Relaxed structures: HfPt7

Films of HfPt7 with (100) faces were cut to different thicknesses. Each has the bulk's composition, and bare surfaces. The in-plane lattice was held at the bulk's, and all atoms relaxed.

The (100) surface of HfPt7 (I4/mmm), 3.9 Å film, relaxed in r2SCAN:
16
Lattice="15.9639 0 0 0 3.97 0 0 0 14.9732" pbc="T T F"
Pt 1.991 0 6.537
Pt 13.973 0 6.537
Pt 0 1.985 6.525
Pt 4.06 1.985 6.495
Pt 11.904 1.985 6.495
Pt 5.918 0 6.628
Pt 10.046 0 6.628
Hf 7.982 1.985 6.646
Hf 0 0 8.328
Pt 2.064 1.985 8.345
Pt 13.9 1.985 8.345
Pt 7.982 0 8.448
Pt 5.991 1.985 8.436
Pt 9.973 1.985 8.436
Pt 3.922 0 8.478
Pt 12.042 0 8.478

The (100) surface of HfPt7 (I4/mmm), 3.9 Å film, relaxed in PBEsol:
16
Lattice="15.8724 0 0 0 3.9466 0 0 0 14.9732" pbc="T T F"
Pt 4.017 1.973 6.51
Pt 11.855 1.973 6.51
Pt 1.972 0 6.572
Pt 5.873 0 6.601
Pt 9.999 0 6.601
Pt 13.9 0 6.572
Pt 0 1.973 6.578
Hf 7.936 1.973 6.59
Hf 0 0 8.383
Pt 7.936 0 8.395
Pt 2.063 1.973 8.372
Pt 5.964 1.973 8.401
Pt 9.908 1.973 8.401
Pt 13.809 1.973 8.372
Pt 3.919 0 8.463
Pt 11.953 0 8.463

The (100) surface of HfPt7 (I4/mmm), 5.9 Å film, relaxed in r2SCAN:
24
Lattice="15.9639 0 0 0 3.97 0 0 0 16.9465" pbc="T T F"
Hf 7.982 1.985 6.45
Pt 2.011 0 6.602
Pt 6.024 0 6.558
Pt 9.94 0 6.558
Pt 13.953 0 6.602
Pt 0 1.985 6.57
Pt 3.993 1.985 6.58
Pt 11.971 1.985 6.58
Hf 0 0 8.473
Pt 4.073 0 8.473
Pt 7.982 0 8.473
Pt 11.891 0 8.473
Pt 2.021 1.985 8.473
Pt 6.089 1.985 8.473
Pt 9.875 1.985 8.473
Pt 13.943 1.985 8.473
Pt 2.011 0 10.345
Pt 13.953 0 10.345
Pt 6.024 0 10.388
Pt 9.94 0 10.388
Pt 0 1.985 10.377
Pt 3.993 1.985 10.367
Pt 11.971 1.985 10.367
Hf 7.982 1.985 10.496

The (100) surface of HfPt7 (I4/mmm), 5.9 Å film, relaxed in PBEsol:
24
Lattice="15.8724 0 0 0 3.9466 0 0 0 16.9465" pbc="T T F"
Hf 7.936 1.973 6.457
Pt 2.002 0 6.606
Pt 5.971 0 6.578
Pt 9.901 0 6.578
Pt 13.871 0 6.606
Pt 0 1.973 6.58
Pt 3.971 1.973 6.586
Pt 11.902 1.973 6.586
Hf 0 0 8.473
Pt 4.032 0 8.473
Pt 7.936 0 8.473
Pt 11.84 0 8.473
Pt 2.01 1.973 8.473
Pt 6.043 1.973 8.473
Pt 9.829 1.973 8.473
Pt 13.863 1.973 8.473
Pt 2.002 0 10.341
Pt 13.871 0 10.341
Pt 5.971 0 10.368
Pt 9.901 0 10.368
Pt 0 1.973 10.367
Pt 3.971 1.973 10.361
Pt 11.902 1.973 10.361
Hf 7.936 1.973 10.489

The (100) surface of HfPt7 (I4/mmm), 7.9 Å film, relaxed in r2SCAN:
32
Lattice="15.9639 0 0 0 3.97 0 0 0 18.9197" pbc="T T F"
Pt 0 1.985 6.512
Hf 7.982 1.985 6.467
Pt 2.065 0 6.586
Pt 6.007 0 6.56
Pt 9.957 0 6.56
Pt 13.899 0 6.586
Pt 3.996 1.985 6.603
Pt 11.968 1.985 6.603
Hf 0 0 8.339
Pt 7.982 0 8.441
Pt 4.07 0 8.519
Pt 11.894 0 8.519
Pt 1.975 1.985 8.478
Pt 6.088 1.985 8.476
Pt 9.876 1.985 8.476
Pt 13.989 1.985 8.478
Pt 1.894 0 10.444
Pt 6.007 0 10.442
Pt 9.957 0 10.442
Pt 14.07 0 10.444
Pt 3.912 1.985 10.401
Pt 12.051 1.985 10.401
Pt 0 1.985 10.479
Hf 7.982 1.985 10.581
Pt 3.986 0 12.317
Pt 11.978 0 12.317
Pt 5.917 1.985 12.334
Pt 10.047 1.985 12.334
Pt 7.982 0 12.408
Pt 1.975 1.985 12.36
Pt 13.989 1.985 12.36
Hf 0 0 12.453

The (100) surface of HfPt7 (I4/mmm), 7.9 Å film, relaxed in PBEsol:
32
Lattice="15.8724 0 0 0 3.9466 0 0 0 18.9197" pbc="T T F"
Pt 0 1.973 6.536
Hf 7.936 1.973 6.473
Pt 2.047 0 6.603
Pt 5.953 0 6.58
Pt 9.919 0 6.58
Pt 13.825 0 6.603
Pt 3.971 1.973 6.611
Pt 11.901 1.973 6.611
Hf 0 0 8.36
Pt 7.936 0 8.438
Pt 4.035 0 8.519
Pt 11.838 0 8.519
Pt 1.97 1.973 8.485
Pt 6.04 1.973 8.476
Pt 9.832 1.973 8.476
Pt 13.903 1.973 8.485
Pt 1.896 0 10.443
Pt 5.967 0 10.434
Pt 9.906 0 10.434
Pt 13.976 0 10.443
Pt 3.901 1.973 10.401
Pt 11.971 1.973 10.401
Pt 0 1.973 10.482
Hf 7.936 1.973 10.559
Pt 3.965 0 12.309
Pt 11.907 0 12.309
Pt 1.983 1.973 12.34
Pt 5.889 1.973 12.317
Pt 9.984 1.973 12.317
Pt 13.889 1.973 12.34
Hf 0 0 12.446
Pt 7.936 0 12.384

The (100) surface of HfPt7 (I4/mmm), 9.9 Å film, relaxed in r2SCAN:
40
Lattice="15.9639 0 0 0 3.97 0 0 0 20.893" pbc="T T F"
Hf 7.982 1.985 6.446
Pt 5.998 0 6.543
Pt 9.966 0 6.543
Pt 0 1.985 6.53
Pt 2.046 0 6.586
Pt 13.918 0 6.586
Pt 3.977 1.985 6.596
Pt 11.987 1.985 6.596
Hf 0 0 8.358
Pt 7.982 0 8.407
Pt 4.064 0 8.535
Pt 11.9 0 8.535
Pt 1.987 1.985 8.488
Pt 6.054 1.985 8.46
Pt 9.91 1.985 8.46
Pt 13.977 1.985 8.488
Pt 1.913 0 10.446
Pt 6.054 0 10.446
Pt 9.91 0 10.446
Pt 14.051 0 10.446
Pt 0 1.985 10.446
Pt 3.921 1.985 10.446
Hf 7.982 1.985 10.446
Pt 12.043 1.985 10.446
Pt 4.064 0 12.358
Pt 11.9 0 12.358
Pt 1.987 1.985 12.405
Pt 6.054 1.985 12.433
Pt 9.91 1.985 12.433
Pt 13.977 1.985 12.405
Hf 0 0 12.535
Pt 7.982 0 12.486
Pt 2.046 0 14.307
Pt 5.998 0 14.35
Pt 9.966 0 14.35
Pt 13.918 0 14.307
Pt 3.977 1.985 14.297
Pt 11.987 1.985 14.297
Pt 0 1.985 14.363
Hf 7.982 1.985 14.447

The (100) surface of HfPt7 (I4/mmm), 9.9 Å film, relaxed in PBEsol:
40
Lattice="15.8724 0 0 0 3.9466 0 0 0 20.893" pbc="T T F"
Hf 7.936 1.973 6.461
Pt 2.036 0 6.605
Pt 5.944 0 6.574
Pt 9.928 0 6.574
Pt 13.836 0 6.605
Pt 0 1.973 6.552
Pt 3.958 1.973 6.61
Pt 11.914 1.973 6.61
Hf 0 0 8.376
Pt 7.936 0 8.417
Pt 4.029 0 8.539
Pt 11.843 0 8.539
Pt 1.98 1.973 8.495
Pt 6.012 1.973 8.472
Pt 9.86 1.973 8.472
Pt 13.892 1.973 8.495
Pt 1.913 0 10.446
Pt 6.009 0 10.446
Pt 9.863 0 10.446
Pt 13.959 0 10.446
Pt 0 1.973 10.446
Pt 3.904 1.973 10.446
Hf 7.936 1.973 10.446
Pt 11.969 1.973 10.446
Pt 4.029 0 12.354
Pt 11.843 0 12.354
Pt 1.98 1.973 12.398
Pt 6.012 1.973 12.421
Pt 9.86 1.973 12.421
Pt 13.892 1.973 12.398
Hf 0 0 12.517
Pt 7.936 0 12.476
Pt 2.036 0 14.288
Pt 5.944 0 14.319
Pt 9.928 0 14.319
Pt 13.836 0 14.288
Pt 0 1.973 14.341
Pt 3.958 1.973 14.283
Pt 11.914 1.973 14.283
Hf 7.936 1.973 14.432
